Orthorhombic BaCuZn2Ga from first principles

This crystal was derived from BaAgZn2Ga (Imm2) by replacing Ag by Cu.

How was it computed?
We optimised the atoms and lattice with plane-wave r2SCAN, keeping the symmetry. For comparison we relaxed it with PBEsol.

Computing times, on virtual CPUs of a shared AMD EPYC server
Method | k-points | One run
r2SCAN | 11×11×11 | 2.8 min on 1 CPU
PBEsol | 11×11×11 | 1.7 min on 1 CPU
r2SCAN (second run) | 11×11×11 | 2.5 min on 1 CPU
HSE06 | 9×9×9 | 87 s on 8 CPUs
One run is the wall time to compute the 5-atom cell from scratch, at fixed geometry with those k-points, plus any analysis of its bands, orbitals and charges, which differs between methods.

The plasma energy is the unscreened one, from the bands' slopes on the Fermi surface, which was sampled on a fine grid of its own, and not on the k-mesh. It is not the plasmon's energy, which is shifted by transitions between bands. Among metals that have been measured, Drude fits to optical data mostly come within 10% of such values for simple and noble metals. They are up to about 40% lower for transition metals and their compounds, and lower still for strongly correlated ones. The mean over directions is a root mean square. The product ρλ of resistivity and mean free path follows from the Fermi surface alone, which was sampled on a fine grid of its own, and not on the k-mesh. It assumes one mean free path λ for all electrons, and gives neither ρ nor λ by itself. The smaller it is, the less resistivity a thin film's or wire's surfaces add. As a guide to real films it is rough: among metals that have been measured, fits to resistivity against thickness match it for some, and are larger for most, at times tenfold. The mean over directions is a harmonic one.

Where are the atoms?
The crystal is orthorhombic (Imm2). Its primitive cell in POSCAR format:
BaCuZn2Ga
1.0
-2.2641 2.2661 5.1752
2.2641 -2.2661 5.1752
2.2641 2.2661 -5.1752
Zn Ga Cu Ba
2 1 1 1
Direct
0.636 0.636 0
0.2508 0.7508 0.5
0.3619 0.3619 0
0.7561 0.2561 0.5
0.9991 0.9991 0

What is known of its stability?
At 0 K, PBEsol finds an imaginary vibration in a supercell of 320 atoms, which may only come from too few k-points.

What does the calculation predict?
Property | Method and value
Formation energy (eV/atom) | r2SCAN gives −0.221, PBEsol gives −0.193
Volume per atom (Å³) | r2SCAN gives 21.24, PBEsol gives 20.38
Drude plasma energy (mean over directions), in eV | r2SCAN gives 4.32, PBEsol gives 4.30
Resistivity times mean free path, ρλ (mean over directions), in 10⁻¹⁶ Ω m² | r2SCAN gives 17.6, PBEsol gives 17.3

It has no band gap in r2SCAN. It has none in HSE06 either.